Computed properties of Au3InSb (P-6m2)

This crystal was derived from Ni3InSb (P-6m2) by replacing Ni by Au.

The geometry is from r2SCAN (our DFT code, 500 eV cutoff) under symmetry constraints. Values from the hybrid HSE06 (our DFT code), PBEsol (our DFT code) and the machine-learned potential MACE-MPA-0 follow a separate relaxation.

Computing times, on virtual CPUs of a shared AMD EPYC server
Method | k-points | One run
r2SCAN (our DFT code) | 10×10×7 | 53 s on 1 CPU
r2SCAN (GPAW) | 10×10×7 | not given
PBEsol (our DFT code) | 10×10×7 | 33 s on 1 CPU
r2SCAN+rVV10 (our DFT code) | 10×10×7 | 28 s on 1 CPU
HSE06 (our DFT code) | 8×8×6 | 63 s on 6 CPUs
MACE-MPA-0 | n/a | under 1 s on 1 CPU
One run is the wall time to compute the 5-atom cell from scratch, at fixed geometry with those k-points, plus any analysis of its bands, orbitals and charges, which differs between methods.

A machine-learned potential finds that this structure, once disturbed, distorts and gains at least 87 meV per atom. HSE06 tends to make a metal's bands too wide and its moments too large, so a GGA is often nearer to measurement. The density of states is a broadened average over interpolated bands, and can be 20% or more from the value at the Fermi level itself.

data_Au3InSb
_symmetry_space_group_name_H-M 'P-6m2'
_symmetry_Int_Tables_number 187
_cell_length_a 4.728
_cell_length_b 4.728
_cell_length_c 5.76
_cell_angle_alpha 90
_cell_angle_beta 90
_cell_angle_gamma 120
loop_
_atom_site_label
_atom_site_fract_x
_atom_site_fract_y
_atom_site_fract_z
Au1 0.6667 0.3333 0
Au2 0 0 0.2647
In1 0.6667 0.3333 0.5
Sb1 0.3333 0.6667 0

Method | Formation energy (eV/atom) | Volume per atom (Å³) | Density of states at E_F (states/eV per atom) | Highest phonon at Γ (cm⁻¹)
r2SCAN | 0.047 | 22.30 | 0.49 | n/a
HSE06 | 0.041 | 22.31 | 0.49 | 134
PBEsol | 0.033 | 21.66 | 0.50 | 148
MACE-MPA-0 | −0.025 | 23.02 | n/a | 147

It has no band gap in r2SCAN. It has none in HSE06 either.

At 0 K, PBEsol finds it unstable, with imaginary vibration at the zone centre (down to 42i cm⁻¹). In r2SCAN it is unstable against its elements.